Computed properties of SnSi4Ge5 (I-4m2)

The starting structure is that of SiGe (F-43m), with 1/5 of the Si replaced by Sn in one ordered arrangement.

PBEsol: plane-wave DFT (VASP), gave the structure
B3LYP: hybrid DFT (VASP), at the PBEsol geometry
PET-OMAD-S: machine-learned potential, relaxed for itself
r2SCAN: meta-GGA DFT (VASP), at the PBEsol geometry

Computing times, on virtual CPUs of a shared server
Method | k-points | One run
PBEsol (VASP) | 6×6×6 | 3.8 min on 1 CPU
r2SCAN (VASP) | 6×6×6 | 4 min on 1 CPU
B3LYP (VASP) | 4×4×4 | 4.5 min on 8 CPUs
PET-OMAD-S | n/a | under 1 s on 1 CPU
One run is the wall time to compute the 10-atom cell from scratch, at fixed geometry with those k-points, plus any analysis of its bands, orbitals and charges, which differs between methods.

The crystal is tetragonal (I-4m2). Its primitive cell in POSCAR format:
SnSi4Ge5
1.0
0 2.8242 -2.8242
0 -2.8242 -2.8242
-14.1289 2.8242 0
Si Ge Sn
4 5 1
Direct
0.8946 0.1054 0.2107
0.1054 0.8946 0.7893
0.7018 0.2982 0.5964
0.2982 0.7018 0.4036
0.9421 0.5579 0.1158
0.5579 0.9421 0.8842
0.1536 0.3464 0.6927
0.75 0.75 0.5
0.3464 0.1536 0.3073
0.5 0.5 0

Si has 4 Ge at 2.41 to 2.42 Å; Sn has 4 Ge at 2.58 Å.

Property | Method and value
Band gap (eV) | PBEsol gives 0.14, B3LYP gives 1.36, r2SCAN gives 0.42
Formation energy (eV/atom) | PBEsol gives 0.050, PET-OMAD-S gives 0.039
Volume per atom (Å³) | PBEsol gives 22.54, PET-OMAD-S gives 22.52
Bulk modulus (GPa) | PET-OMAD-S gives 69
Harmonic-mean electron mass (m_e) | r2SCAN gives 0.286
Harmonic-mean hole mass (m_e) | r2SCAN gives 0.14

The PBEsol gap is so narrow that the bands may be crossed or inverted.

At 0 K, PBEsol finds no imaginary vibration at the zone centre. In PBEsol it is unstable against its elements.